Tetragonal KLiBi2Al2Ta2O12 from first principles

KLiBi2Al2Ta2O12 was built from KLaAlTaO6 (P4mm) by replacing La by Bi, then replacing 50% of the K by Li in an ordered pattern.

VASP relaxed the cell in PBE, with PBE PAW potentials (Li_sv, O, Al, K_sv, Ta_pv, Bi_d), a 520 eV cutoff, Gaussian smearing of 0.02 eV. That geometry also served for the hybrid HSE06@PBE (GPAW). A copy was also relaxed with the machine-learned potential MACE-MPA-0+D3(BJ).

Computing times, on virtual CPUs of a shared server
Method | k-points | One run
PBE (VASP) | 4×4×4 | not given
HSE06@PBE (GPAW) | 2×2×2 | 4.1 min on 4 CPUs
MACE-MPA-0+D3(BJ) | n/a | 1.7 s on 1 CPU
One run is the wall time to compute the 20-atom cell from scratch, at fixed geometry with those k-points, plus any analysis of its bands, orbitals and charges, which differs between methods.

An atom moved by 0.9 Å as the cell relaxed, so its bonds may not be those that it was built with. A machine-learned potential finds that this structure, once disturbed, distorts and gains at least 12 meV per atom. Spin-orbit coupling is left out of the properties listed below, though the crystal holds Bi.

Tetragonal, I4mm (No. 107), with a = 5.596 Å, c = 15.619 Å
O 8c (0.243, 0.243, 0.0052), 4b (0, 1/2, 0.1317), 8c (0.251, 0.251, 0.2633), 4b (0, 1/2, 0.3773)
Al 4b (0, 1/2, 0.2491)
Li 2a (0, 0, 0.0685)
K 2a (0, 0, 0.6311)
Bi 2a (0, 0, 0.3447), 2a (0, 0, 0.8499)
Ta 4b (0, 1/2, 0.0078)

Li has 4 O at 2.17 Å.

Property | Method and value
Band gap (eV) | PBE gives 2.00, HSE06@PBE gives 3.79
Formation energy (eV/atom) | PBE gives −2.337, MACE-MPA-0+D3(BJ) gives −2.558
Volume per atom (Å³) | PBE gives 12.23, MACE-MPA-0+D3(BJ) gives 12.01

In PBE the gap is direct in this ordered cell; the valence edge is mainly O p; the conduction edge is mainly Ta d.

At 0 K, MACE-MPA-0+D3(BJ) finds it unstable, with imaginary vibration at the zone centre (down to 145i cm⁻¹).